Relaxed structures: SrCaTiSnO6

In SrCaTiSnO6, every Sr atom was replaced by Ba or Pb. Each began in the structure of SrCaTiSnO6, and the atoms and the lattice relaxed within its symmetry.

BaCaTiSnO6 (I-4), held on the lattice of SrCaTiSnO6, relaxed in PBE (VASP):
{"group": "I-4", "cell": {"a": 5.585, "c": 8.079}, "sites": [["Ba", "2a", 0, 0, 0], ["Ca", "2b", 0, 0, 0.5], ["O", "4f", 0, 0.5, 0.5064], ["O", "8g", 0.1955, 0.2086, 0.7298], ["Sn", "2c", 0, 0.5, 0.25], ["Ti", "2d", 0, 0.5, 0.75]]}
